Relaxed structures: SnMoS4

In SnMoS4, every Mo atom was replaced by W or Re. Each began in the structure of SnMoS4, and the atoms and the lattice relaxed within its symmetry.

SnMoS4 (Pmma), unstable to distortion according to a learned potential, relaxed in PBEsol (VASP) (doubtful: the cell's symmetry or starting geometry may have kept it from a lower structure):
{"group": "Pmma", "cell": {"a": 10.545, "b": 3.366, "c": 6.527}, "sites": [["Mo", "2e", 0.25, 0, 0.71], ["S", "4i", 0.1058, 0, 0.4357], ["S", "4j", 0.1081, 0.5, 0.8448], ["Sn", "2f", 0.25, 0.5, 0.1826]]}

SnMoS4 (Pmma), unstable to distortion according to a learned potential, relaxed in WC (SIESTA) (doubtful: the cell's symmetry or starting geometry may have kept it from a lower structure):
{"group": "Pmma", "cell": {"a": 10.539, "b": 3.369, "c": 6.648}, "sites": [["Mo", "2e", 0.25, 0, 0.7089], ["S", "4i", 0.1048, 0, 0.4377], ["S", "4j", 0.1067, 0.5, 0.8431], ["Sn", "2f", 0.25, 0.5, 0.1783]]}

SnWS4 (Pmma), relaxed in PBEsol (VASP) (doubtful: the cells may differ in a second way, such as a distortion that only some of them made, so their differences needn't come from the stated change):
{"group": "Pmma", "cell": {"a": 9.429, "b": 3.202, "c": 8.047}, "sites": [["S", "4i", 0.1055, 0, 0.4675], ["S", "4j", 0.0848, 0.5, 0.8188], ["Sn", "2f", 0.25, 0.5, 0.084], ["W", "2e", 0.25, 0, 0.7098]]}

SnWS4 (Pmma), relaxed in WC (SIESTA) (doubtful: the cells may differ in a second way, such as a distortion that only some of them made, so their differences needn't come from the stated change):
{"group": "Pmma", "cell": {"a": 9.503, "b": 3.207, "c": 8.03}, "sites": [["S", "4i", 0.1068, 0, 0.4667], ["S", "4j", 0.0858, 0.5, 0.8217], ["Sn", "2f", 0.25, 0.5, 0.0956], ["W", "2e", 0.25, 0, 0.7105]]}

SnReS4 (Pmma), relaxed in WC (SIESTA) (doubtful: the cells may differ in a second way, such as a distortion that only some of them made, so their differences needn't come from the stated change):
{"group": "Pmma", "cell": {"a": 9.556, "b": 3.106, "c": 7.994}, "sites": [["Re", "2e", 0.25, 0, 0.7037], ["S", "4i", 0.1056, 0, 0.4657], ["S", "4j", 0.0931, 0.5, 0.8287], ["Sn", "2f", 0.25, 0.5, 0.1138]]}
